Relaxed structures: Ge3Si2

In Ge3Si2, every Ge atom was replaced by C or Sn. Each began in the structure of Ge3Si2, and the atoms and the lattice relaxed within its symmetry.

Ge3Si2 (Imma), relaxed in r2SCAN (VASP):
{"group": "Imma", "cell": {"a": 3.941, "b": 3.943, "c": 27.827}, "sites": [["Ge", "4e", 0, 0.25, 0.026], ["Ge", "4e", 0, 0.25, 0.6247], ["Ge", "4e", 0, 0.25, 0.8233], ["Si", "4e", 0, 0.25, 0.2262], ["Si", "4e", 0, 0.25, 0.4246]]}

Ge3Si2 (Imma), relaxed in PBEsol (VASP):
{"group": "Imma", "cell": {"a": 3.938, "b": 3.94, "c": 27.78}, "sites": [["Ge", "4e", 0, 0.25, 0.474], ["Ge", "4e", 0, 0.25, 0.6767], ["Ge", "4e", 0, 0.25, 0.8753], ["Si", "4e", 0, 0.25, 0.0754], ["Si", "4e", 0, 0.25, 0.2738]]}

Ge3Si2 (Imma), relaxed in SCAN+rVV10 (VASP):
{"group": "Imma", "cell": {"a": 3.92, "b": 3.924, "c": 27.686}, "sites": [["Ge", "4e", 0, 0.25, 0.4741], ["Ge", "4e", 0, 0.25, 0.6767], ["Ge", "4e", 0, 0.25, 0.8752], ["Si", "4e", 0, 0.25, 0.0754], ["Si", "4e", 0, 0.25, 0.2738]]}

Ge3Si2 (Imma), relaxed in AM05 (SIESTA):
{"group": "Imma", "cell": {"a": 3.966, "b": 3.967, "c": 27.988}, "sites": [["Ge", "4e", 0, 0.25, 0.4739], ["Ge", "4e", 0, 0.25, 0.6769], ["Ge", "4e", 0, 0.25, 0.8752], ["Si", "4e", 0, 0.25, 0.0754], ["Si", "4e", 0, 0.25, 0.2736]]}

C3Si2 (Imma), relaxed in r2SCAN (VASP):
{"group": "Imma", "cell": {"a": 2.885, "b": 2.987, "c": 22.36}, "sites": [["C", "4e", 0, 0.25, 0.0194], ["C", "4e", 0, 0.25, 0.6195], ["C", "4e", 0, 0.25, 0.8408], ["Si", "4e", 0, 0.25, 0.2103], ["Si", "4e", 0, 0.25, 0.4301]]}

C3Si2 (Imma), relaxed in PBEsol (VASP):
{"group": "Imma", "cell": {"a": 2.852, "b": 2.974, "c": 22.524}, "sites": [["C", "4e", 0, 0.25, 0.4814], ["C", "4e", 0, 0.25, 0.6581], ["C", "4e", 0, 0.25, 0.8802], ["Si", "4e", 0, 0.25, 0.0698], ["Si", "4e", 0, 0.25, 0.2901]]}

C3Si2 (Imma), relaxed in SCAN+rVV10 (VASP):
{"group": "Imma", "cell": {"a": 2.876, "b": 2.978, "c": 22.343}, "sites": [["C", "4e", 0, 0.25, 0.0194], ["C", "4e", 0, 0.25, 0.6195], ["C", "4e", 0, 0.25, 0.8408], ["Si", "4e", 0, 0.25, 0.2103], ["Si", "4e", 0, 0.25, 0.4301]]}

C3Si2 (Imma), relaxed in AM05 (SIESTA):
{"group": "Imma", "cell": {"a": 2.854, "b": 2.976, "c": 22.597}, "sites": [["C", "4e", 0, 0.25, 0.0185], ["C", "4e", 0, 0.25, 0.6199], ["C", "4e", 0, 0.25, 0.842], ["Si", "4e", 0, 0.25, 0.2099], ["Si", "4e", 0, 0.25, 0.4302]]}

Sn3Si2 (Imma), relaxed in r2SCAN (VASP):
{"group": "Imma", "cell": {"a": 4.293, "b": 4.322, "c": 30.8}, "sites": [["Si", "4e", 0, 0.25, 0.2299], ["Si", "4e", 0, 0.25, 0.4232], ["Sn", "4e", 0, 0.25, 0.0285], ["Sn", "4e", 0, 0.25, 0.6246], ["Sn", "4e", 0, 0.25, 0.818]]}

Sn3Si2 (Imma), relaxed in PBEsol (VASP):
{"group": "Imma", "cell": {"a": 4.281, "b": 4.308, "c": 30.659}, "sites": [["Si", "4e", 0, 0.25, 0.0769], ["Si", "4e", 0, 0.25, 0.2698], ["Sn", "4e", 0, 0.25, 0.4714], ["Sn", "4e", 0, 0.25, 0.6823], ["Sn", "4e", 0, 0.25, 0.8753]]}

Sn3Si2 (Imma), relaxed in SCAN+rVV10 (VASP):
{"group": "Imma", "cell": {"a": 4.266, "b": 4.31, "c": 30.649}, "sites": [["Si", "4e", 0, 0.25, 0.0769], ["Si", "4e", 0, 0.25, 0.2699], ["Sn", "4e", 0, 0.25, 0.4716], ["Sn", "4e", 0, 0.25, 0.6823], ["Sn", "4e", 0, 0.25, 0.8752]]}

Sn3Si2 (Imma), relaxed in AM05 (SIESTA):
{"group": "Imma", "cell": {"a": 4.306, "b": 4.332, "c": 30.85}, "sites": [["Si", "4e", 0, 0.25, 0.2301], ["Si", "4e", 0, 0.25, 0.4232], ["Sn", "4e", 0, 0.25, 0.0286], ["Sn", "4e", 0, 0.25, 0.6247], ["Sn", "4e", 0, 0.25, 0.8178]]}
